Orthorhombic ScPd4ZnInGa from first principles

ScPd4ZnInGa was modelled from ScPd4ZnGa2 (P4/mmm) by rearranging the Sc and Ga atoms into a pattern of space group Immm, then replacing 50% of the Ga by In in an ordered pattern.

Method
The geometry is from r2SCAN (VASP, 450 eV cutoff) under symmetry constraints. Values from PBEsol (Quantum ESPRESSO) and the machine-learned potential MACE-MPA-0 follow a separate relaxation.

Computing times, on virtual CPUs of a shared Intel Xeon server
Method | k-points | One run
r2SCAN (VASP) | 5×5×5 | not given
r2SCAN (GPAW) | 5×5×5 | 71 min on 8 CPUs
PBEsol (Quantum ESPRESSO) | 5×5×5 | not given
MS1 (VASP) | 5×5×5 | not given
MACE-MPA-0 | n/a | under 1 s on 1 CPU
One run is the wall time to compute the 16-atom cell from scratch, at fixed geometry with those k-points, plus any analysis of its bands, orbitals and charges, which differs between methods.

The density of states is a broadened average over interpolated bands, and can be 20% or more from the value at the Fermi level itself.

Structure
The crystal is orthorhombic (Immm). Its primitive cell in extended XYZ format, in Å:
16
Lattice="-4.4353 4.4353 0 -4.5054 -4.5054 0 4.4703 0.0351 6.3847" pbc="T T T"
Sc 0 0 0
Sc -2.253 -2.253 0
Ga -4.47 -0.035 0
Ga -2.218 2.218 0
Zn -2.253 -2.253 3.051
Zn -2.218 2.218 3.334
In 0 0 3.088
In -4.47 -0.035 3.297
Pd -4.549 -2.207 1.55
Pd -4.391 2.137 1.55
Pd 0.079 2.172 4.835
Pd -0.079 -2.172 4.835
Pd -6.643 -0.114 1.55
Pd -2.298 0.044 1.55
Pd 2.172 0.079 4.835
Pd -2.172 -0.079 4.835

Properties
Formation energy (eV/atom): r2SCAN gives −0.694, PBEsol gives −0.695, MACE-MPA-0 gives −0.662
Volume per atom (Å³): r2SCAN gives 15.95, PBEsol gives 15.54, MACE-MPA-0 gives 16.29
Bulk modulus (GPa): MACE-MPA-0 gives 114
Density of states within 0.4 eV of E_F (states/eV per atom): r2SCAN gives 0.35, PBEsol gives 0.37

It has no band gap in r2SCAN.

Stability
At 0 K, MACE-MPA-0 finds no imaginary vibration in a supercell of 64 atoms. Its r2SCAN energy of mixing from ScPd4ZnGa2 and ScPd4ZnIn2 in the Immm structure is +6 meV/atom.